Computed properties of KAuCdS2 (P2/c)

KAuCdS2 was built from KAgCdS2 (P2/c) by replacing Ag by Au.

Method
We optimised the atoms and lattice with plane-wave r2SCAN in our DFT code, keeping the symmetry. We then ran the hybrid HSE06 (our DFT code) and the hybrid DSH+SOC (our DFT code) on the result. For comparison we relaxed it with PBEsol (our DFT code).

Computing times, on virtual CPUs of a shared AMD EPYC server
Method | k-points | One run
r2SCAN (our DFT code) | 4×5×4 | 84 s on 1 CPU
PBEsol (our DFT code) | 4×5×4 | 48 s on 1 CPU
r2SCAN+rVV10 (VASP) | 4×5×4 | not given
LMBJ (VASP) | 4×5×4 | not given
HSE06 (our DFT code) | 2×3×2 | 47 s on 1 CPU
DSH+SOC (our DFT code) | 2×3×2 | 4.4 min on 2 CPUs
HSE06+BSE (VASP) | 4×5×4 | not given
One run is the wall time to compute the 10-atom cell from scratch, at fixed geometry with those k-points, plus any analysis of its bands, orbitals and charges, which differs between methods. One run of DSH+SOC (our DFT code) leaves out the run for its permittivity. The time of a method with +BSE in its name includes its semilocal bands and screening, but not the run whose gap it borrows.

The formation energy's elemental references include the S8 molecule. DSH is the doubly screened hybrid on PBE, with full exact exchange at short range, a share 1/ε∞ at long range, and a range that follows from the valence electrons' density. By the cell's electronic permittivity in r2SCAN, 1/ε∞ is 21.6%.

Structure
data_KAuCdS2
_symmetry_space_group_name_H-M 'P2/c'
_symmetry_Int_Tables_number 13
_cell_length_a 7.001
_cell_length_b 5.407
_cell_length_c 7.153
_cell_angle_alpha 90
_cell_angle_beta 104.59
_cell_angle_gamma 90
loop_
_atom_site_label
_atom_site_fract_x
_atom_site_fract_y
_atom_site_fract_z
S1 0.262 0.193 0.9488
K1 0 0.3004 0.25
Au1 0.5 0.5 0
Cd1 0.5 0.0145 0.75

K has 6 S at 3.22 to 3.40 Å; Cd has 4 S at 2.62 to 2.63 Å.

Properties
Property | Method and value
Band gap (eV) | r2SCAN gives 2.40, HSE06 gives 2.98, PBEsol gives 1.94, DSH+SOC gives 3.70
Formation energy (eV/atom) | r2SCAN gives −0.859, PBEsol gives −0.694
Volume per atom (Å³) | r2SCAN gives 26.21, PBEsol gives 25.34
Mean static permittivity | r2SCAN gives 9.4, PBEsol gives 10.3
Bulk modulus (GPa) | PBEsol gives 24
Harmonic-mean electron mass (m_e) | r2SCAN gives 0.423, PBEsol gives 0.403

In r2SCAN the gap is indirect; the valence edge is mainly S p. LMBJ in the program VASP disagrees on the harmonic-mean electron mass, giving 0.593 m_e. Excitons were added by the Bethe-Salpeter equation (HSE06+BSE, in VASP), on r2SCAN bands moved rigidly to the gap of HSE06. The equation's k-mesh and limited bands can put its refractive index 5% off, or 10% near the absorption edge. HSE06's gap is often 1 to 3 eV too narrow in a wide-gap crystal, and about 1 eV in a thin film, which puts the excitons too low by as much, and an index up to 15% too high. In HSE06+BSE, the mean refractive index at 589 nm is 2.52.

Stability
At 0 K, r2SCAN finds no imaginary vibration at the zone centre, though the machine-learned potential MACE-MPA-0 finds a vibration that is very soft or unstable.